Crystal record: BaPtZn3 (Cmc21)

The starting structure is a calculated one from the Alexandria database (agm003152679).

Method
Our DFT code relaxed the cell in r2SCAN, with our DFT code's soft PAW datasets, plane waves to 500 eV, Gaussian smearing of 0.1 eV. A copy was also relaxed with PBEsol (our DFT code) and the machine-learned potential MACE-MPA-0.

Computing times, on virtual CPUs of a shared Intel Xeon server
Method | k-points | One run
r2SCAN (our DFT code) | 8×8×4 | 3.6 min on 2 CPUs
r2SCAN (GPAW) | 8×8×4 | not given
PBEsol (our DFT code) | 8×8×4 | 2.7 min on 1 CPU
r2SCAN+D3(BJ)-ATM (our DFT code) | 8×8×4 | 3 min on 1 CPU
MS-PBEl (VASP) | 8×8×4 | not given
HSE06 (our DFT code) | 8×8×4 | 3.7 min on 8 CPUs
MACE-MPA-0 | n/a | under 1 s on 1 CPU
One run is the wall time to compute the 10-atom cell from scratch, at fixed geometry with those k-points, plus any analysis of its bands, orbitals and charges, which differs between methods.

The density of states is a broadened average over interpolated bands, and can be 20% or more from the value at the Fermi level itself.

Structure
data_BaPtZn3
_symmetry_space_group_name_H-M 'Cmc21'
_symmetry_Int_Tables_number 36
_cell_length_a 4.364
_cell_length_b 12.256
_cell_length_c 8.176
_cell_angle_alpha 90
_cell_angle_beta 90
_cell_angle_gamma 90
loop_
_atom_site_label
_atom_site_fract_x
_atom_site_fract_y
_atom_site_fract_z
Zn1 0 0.213 0.3601
Zn2 0 0.3812 0.1471
Zn3 0 0.5956 0.3325
Ba1 0 0.0826 0.9992
Pt1 0 0.2285 0.6747

Properties
Property | r2SCAN | PBEsol | MACE-MPA-0
Formation energy (eV/atom) | −0.450 | −0.375 | −0.415
Volume per atom (Å³) | 21.87 | 20.99 | 22.50
Bulk modulus (GPa) | n/a | 57 | 43
Density of states at E_F (states/eV per atom) | 0.50 | 0.56 | n/a
Shear modulus (GPa) | n/a | 14 | 18
Debye temperature from elasticity (K) | n/a | 160 | 177
Highest phonon at Γ (cm⁻¹) | n/a | 193 | 171

It has no band gap in r2SCAN. It has none in HSE06 either.

Stability
At 0 K, PBEsol finds no imaginary vibration at the zone centre, though MACE-MPA-0 finds a vibration that is very soft or unstable.